BeMn2S2Se (P3m1)

This crystal was built from BeCd2S2Se (P3m1; itself made from CdS by substitution) by replacing Cd by Zn, then replacing Zn by Mn.

We optimised the atoms and lattice with plane-wave PBE in VASP, keeping the symmetry. For comparison we relaxed it with the machine-learned potential MACE-MPA-0 and r2SCAN (VASP).

Computing times, on virtual CPUs of a shared server
Method | k-points | One run
PBE (VASP) | 12×12×4 | 4.2 min on 2 CPUs
r2SCAN (VASP) | 12×12×4 | 3.3 min on 8 CPUs
MACE-MPA-0 | n/a | under 1 s on 1 CPU
One run is the wall time to compute the 6-atom cell from scratch, at fixed geometry with those k-points, plus any analysis of its bands, orbitals and charges, which differs between methods.

The formation energy's elemental references include antiferromagnetic fcc Mn and the S8 molecule. Bulk BeMn2S2Se was computed with parallel spins. At its relaxed geometry under PBE, the lower of two antiparallel starts ends about 270 meV per magnetic atom lower, so the moment, gap and stability given are not the ground state's.

{"space_group": "P3m1 (No. 156)", "abc_angstrom": [3.798, 3.798, 9.795], "angles": [90, 90, 120], "sites": [["Be", "1c", 0.6667, 0.3333, 0.6623], ["S", "1a", 0, 0, 0.7256], ["S", "1c", 0.6667, 0.3333, 0.4492], ["Se", "1b", 0.3333, 0.6667, 0.0922], ["Mn", "1a", 0, 0, 0.9692], ["Mn", "1b", 0.3333, 0.6667, 0.3514]]}

Property | PBE | MACE-MPA-0 | r2SCAN
Band gap (eV) | 0.00 | n/a | 0.46
Formation energy (eV/atom) | −0.540 | −0.568 | n/a
Spin moment per atom (μB) | 1.63 | n/a | 1.67
Volume per atom (Å³) | 20.39 | 19.92 | 20.58
Bulk modulus (GPa) | n/a | 37 | n/a

It has no band gap in PBE, and the states at the Fermi level are mainly Mn d.

At 0 K, MACE-MPA-0 finds no imaginary vibration in a supercell of 24 atoms.